MgZnPd6Cu4 (P-3m1)

This crystal was built from MgPd3Cu2 (P-3m1) by making a 1 + 1 superlattice of Mg and Zn (0001) planes ({111} on the underlying cubic axes).

Method
VASP relaxed the cell in r2SCAN, with PBE PAW potentials (Mg, Cu, Zn, Pd), a 500 eV cutoff, Gaussian smearing of 0.1 eV. That geometry also served for the hybrid HSE06 (VASP). A copy was also relaxed with PBEsol (Quantum ESPRESSO) and the machine-learned potential SevenNet-l3i5.

Computing times, on virtual CPUs of a shared Intel Xeon server
Method | k-points | One run
r2SCAN (VASP) | 8×8×3 | not given
r2SCAN (GPAW) | 8×8×3 | 21 min on 8 CPUs
PBEsol (Quantum ESPRESSO) | 8×8×3 | not given
MS-B86bl (VASP) | 8×8×3 | not given
LAK (VASP) | 8×8×3 | not given
HSE06 (VASP) | 8×8×4 | not given
SevenNet-l3i5 | n/a | 1.2 s on 1 CPU
One run is the wall time to compute the 12-atom cell from scratch, at fixed geometry with those k-points, plus any analysis of its bands, orbitals and charges, which differs between methods. HSE06 (VASP) takes its exact exchange from every second k-point along each axis.

HSE06 tends to make a metal's bands too wide and its moments too large, so a GGA is often nearer to measurement. The density of states is a broadened average over interpolated bands, and can be 20% or more from the value at the Fermi level itself. The k-mesh alone can make changes of about 3% in the density of states, so its trend here is hardly resolved.

Properties
Method | Formation energy (eV/atom) | Volume per atom (Å³) | Bulk modulus (GPa) | Density of states within 0.4 eV of E_F (states/eV per atom)
r2SCAN | −0.358 | 13.67 | n/a | 0.23
HSE06 | n/a | n/a | n/a | 0.15
PBEsol | −0.342 | 13.38 | n/a | 0.27
SevenNet-l3i5 | −0.347 | 14.16 | 137 | n/a

It has no band gap in r2SCAN, and the states at the Fermi level are mainly Pd d and Cu d. It has none in HSE06 either.

Stability
At 0 K, SevenNet-l3i5 finds no imaginary vibration in a supercell of 48 atoms.

Structure
The crystal is trigonal (P-3m1). Its primitive cell in POSCAR format:
MgZnPd6Cu4
1.0
4.2533 0 0
-2.1267 3.6835 0
0 0 10.4694
Zn Mg Cu Pd
1 1 4 6
Direct
0 0 0
0 0 0.5
0.6667 0.3333 0.3305
0.6667 0.3333 0.8318
0.3333 0.6667 0.1682
0.3333 0.6667 0.6695
0 0 0.2465
0 0 0.7535
0.6667 0.3333 0.0824
0.6667 0.3333 0.5864
0.3333 0.6667 0.4136
0.3333 0.6667 0.9176